Relaxed structures: NbSe2Br2

Sheets with different numbers of (001) layers were taken from layered NbSe2Br2, stacked as in the bulk. Each sheet stands free in vacuum, and its atoms and in-plane lattice relaxed.

NbSe2Br2 (C2/m), relaxed in HSE06+D3 (VASP):
{"group": "C2/m", "cell": {"a": 6.641, "b": 11.624, "c": 7.305, "beta": 111.98}, "sites": [["Br", "8j", 0.2186, 0.2085, 0.7755], ["Nb", "4g", 0, 0.1252, 0], ["Se", "4i", 0.145, 0, 0.3198], ["Se", "4i", 0.1519, 0.5, 0.8702]]}

NbSe2Br2 (C2/m), relaxed in r2SCAN+D3(BJ)-ATM (our DFT code):
{"group": "C2/m", "cell": {"a": 6.68, "b": 11.706, "c": 7.172, "beta": 111.77}, "sites": [["Br", "8j", 0.2212, 0.2082, 0.7701], ["Nb", "4g", 0, 0.1256, 0], ["Se", "4i", 0.1443, 0, 0.3278], ["Se", "4i", 0.152, 0.5, 0.8666]]}

A sheet of NbSe2Br2 (C2/m), 1 layer, relaxed in HSE06+D3 (VASP):
10
Lattice="6.6984 -0.0261 0 -3.2809 5.7872 0 0 0 17.4394" pbc="T T F"
Se -0.042 0.074 6.551
Br 2.33 2.769 7.193
Br -0.155 5.184 7.193
Se -0.964 1.701 7.838
Nb 1.266 0.718 8.72
Nb 2.152 5.043 8.72
Se -2.317 4.086 9.601
Br 3.573 0.577 10.246
Br 1.088 2.992 10.246
Se -3.239 5.713 10.889

A sheet of NbSe2Br2 (C2/m), 1 layer, relaxed in rVV10 (our DFT code):
10
Lattice="6.8134 -0.0076 0 -3.3209 5.8577 0 0 0 17.4394" pbc="T T F"
Se -0.035 0.063 6.503
Br 2.396 2.803 7.16
Br -0.144 5.234 7.16
Se -0.986 1.74 7.812
Nb 1.294 0.734 8.72
Nb 2.198 5.116 8.72
Se -2.335 4.118 9.627
Br 3.636 0.616 10.28
Br 1.096 3.047 10.28
Se -3.285 5.795 10.936

A sheet of NbSe2Br2 (C2/m), 1 layer, relaxed in r2SCAN+D3(BJ) (our DFT code):
10
Lattice="6.7345 -0.0225 0 -3.2953 5.8126 0 0 0 17.4394" pbc="T T F"
Se -0.042 0.074 6.537
Br 2.355 2.776 7.184
Br -0.152 5.195 7.184
Se -0.97 1.711 7.828
Nb 1.277 0.724 8.72
Nb 2.162 5.066 8.72
Se -2.325 4.101 9.612
Br 3.591 0.595 10.256
Br 1.085 3.014 10.256
Se -3.253 5.738 10.902

A sheet of NbSe2Br2 (C2/m), 1 layer, relaxed in r2SCAN+D3(BJ)-ATM (our DFT code):
10
Lattice="6.7375 -0.022 0 -3.2964 5.8145 0 0 0 17.4394" pbc="T T F"
Se -0.042 0.074 6.538
Br 2.356 2.777 7.185
Br -0.152 5.197 7.185
Se -0.97 1.712 7.828
Nb 1.277 0.724 8.72
Nb 2.164 5.068 8.72
Se -2.326 4.103 9.611
Br 3.593 0.595 10.255
Br 1.085 3.015 10.255
Se -3.254 5.74 10.902

A sheet of NbSe2Br2 (C2/m), 2 layers, relaxed in HSE06+D3 (VASP):
20
Lattice="6.6949 -0.0257 0 -3.2788 5.7835 0 0 0 24.0227" pbc="T T F"
Se -0.028 0.049 6.428
Br 2.345 2.741 7.069
Br -0.14 5.153 7.069
Se -0.949 1.674 7.718
Nb 1.281 0.691 8.596
Nb 2.165 5.013 8.596
Se -2.298 4.053 9.477
Br 3.582 0.548 10.119
Br 1.106 2.966 10.119
Se -3.219 5.679 10.764
Se -1.346 2.375 13.259
Br 1.826 1.697 13.904
Br 1.023 5.063 13.904
Se -2.268 4 14.545
Nb 4.126 1.554 15.426
Nb -0.036 3.015 15.426
Se -0.338 0.596 16.305
Br 2.269 2.875 16.954
Br -0.216 5.287 16.954
Se -1.259 2.221 17.595

A sheet of NbSe2Br2 (C2/m), 2 layers, relaxed in rVV10 (our DFT code):
20
Lattice="6.8181 -0.0034 0 -3.3196 5.8554 0 0 0 24.0227" pbc="T T F"
Se -0.041 0.072 6.496
Br 2.395 2.813 7.15
Br -0.145 5.242 7.15
Se -0.991 1.748 7.81
Nb 1.292 0.742 8.712
Nb 2.199 5.124 8.712
Se -2.334 4.117 9.614
Br 3.625 0.625 10.265
Br 1.1 3.063 10.265
Se -3.282 5.789 10.933
Se -1.341 2.365 13.09
Br 1.89 1.67 13.758
Br 1.095 5.088 13.758
Se -2.289 4.037 14.409
Nb 4.223 1.554 15.311
Nb -0.003 3.026 15.311
Se -0.312 0.551 16.212
Br 2.34 2.909 16.873
Br -0.2 5.338 16.873
Se -1.262 2.227 17.526

A sheet of NbSe2Br2 (C2/m), 2 layers, relaxed in r2SCAN+D3(BJ) (our DFT code):
20
Lattice="6.7328 -0.0187 0 -3.2912 5.8054 0 0 0 24.0227" pbc="T T F"
Se -0.044 0.077 6.521
Br 2.356 2.776 7.165
Br -0.15 5.191 7.165
Se -0.971 1.713 7.815
Nb 1.277 0.725 8.702
Nb 2.164 5.063 8.702
Se -2.32 4.092 9.594
Br 3.582 0.597 10.232
Br 1.09 3.019 10.232
Se -3.246 5.727 10.886
Se -1.337 2.358 13.137
Br 1.858 1.664 13.791
Br 1.06 5.047 13.791
Se -2.263 3.992 14.429
Nb 4.164 1.535 15.32
Nb -0.014 3.002 15.32
Se -0.321 0.566 16.208
Br 2.3 2.875 16.858
Br -0.206 5.289 16.858
Se -1.248 2.202 17.502

A sheet of NbSe2Br2 (C2/m), 2 layers, relaxed in r2SCAN+D3(BJ)-ATM (our DFT code):
20
Lattice="6.7378 -0.0207 0 -3.2954 5.8128 0 0 0 24.0227" pbc="T T F"
Se -0.031 0.055 6.493
Br 2.369 2.757 7.139
Br -0.14 5.175 7.139
Se -0.958 1.691 7.786
Nb 1.29 0.704 8.675
Nb 2.176 5.047 8.675
Se -2.312 4.078 9.566
Br 3.599 0.575 10.205
Br 1.101 2.999 10.205
Se -3.239 5.713 10.859
Se -1.35 2.381 13.164
Br 1.845 1.687 13.818
Br 1.048 5.075 13.818
Se -2.277 4.016 14.456
Nb 4.154 1.558 15.348
Nb -0.028 3.027 15.348
Se -0.335 0.591 16.236
Br 2.289 2.899 16.884
Br -0.22 5.317 16.884
Se -1.263 2.227 17.529
